AlAg5Zn2 (I4/mmm)

This crystal was built from MgAg5Zn2 (I4/mmm) by replacing Mg by Al.

Structure relaxed by r2SCAN in the program VASP. Also run on that structure: RPA@r2SCAN (VASP). Relaxed separately: PBEsol (VASP).

Computing times, on virtual CPUs of a shared AMD EPYC server
Method | k-points | One run
r2SCAN (VASP) | 9×9×9 | 3.6 min on 6 CPUs
PBEsol (VASP) | 9×9×9 | 3.9 min on 1 CPU
r2SCAN-L (VASP) | 9×9×9 | 2.6 min on 4 CPUs
RPA@r2SCAN (VASP) | n/a | 5.2 h on 16 CPUs
One run is the wall time to compute the 8-atom cell from scratch, at fixed geometry with those k-points, plus any analysis of its bands, orbitals and charges, which differs between methods. The RPA's time for a cell covers about twenty starts of its program, on the primitive cell and several k-meshes, which count as one run.

A machine-learned potential finds that this structure, once disturbed, distorts and gains at least 16 meV per atom. In a related crystal, the density of states at E_F still moved on a denser k-mesh. The RPA's numerical error is about 5 meV per atom in a crystal with a clear gap and 15 in one without, or at times three times that, so it doesn't resolve smaller differences. The density of states is a broadened average over interpolated bands, and can be 20% or more from the value at the Fermi level itself. A review of the runs doubts the density of states, as the k-mesh, or the interpolation on it, may be too coarse.

The crystal is tetragonal (I4/mmm). Its primitive cell in JSON:
{"lattice_angstrom": [[-3.187, 3.187, 3.182], [3.187, -3.187, 3.182], [3.187, 3.187, -3.182]], "species": ["Al", "Zn", "Zn", "Ag", "Ag", "Ag", "Ag", "Ag"], "fractional": [[0.0, 0.0, 0.0], [0.5, 0.0, 0.5], [0.0, 0.5, 0.5], [0.5, 0.5, 0.0], [0.5, 0.5, 0.5], [0.5, 0.0, 0.0], [0.0, 0.0, 0.5], [0.0, 0.5, 0.0]]}

At 0 K, the machine-learned potential PET-OMAD-S finds it unstable, with imaginary vibration at the zone centre (down to 39i cm⁻¹).

Property | Method and value
Formation energy (eV/atom) | r2SCAN gives −0.019, PBEsol gives −0.061, RPA@r2SCAN gives −0.039
Volume per atom (Å³) | r2SCAN gives 16.16, PBEsol gives 15.77
Density of states at E_F (states/eV per atom) | r2SCAN gives 0.22, PBEsol gives 0.23

It has no band gap in r2SCAN, and the states at the Fermi level are mainly Ag d and Ag p.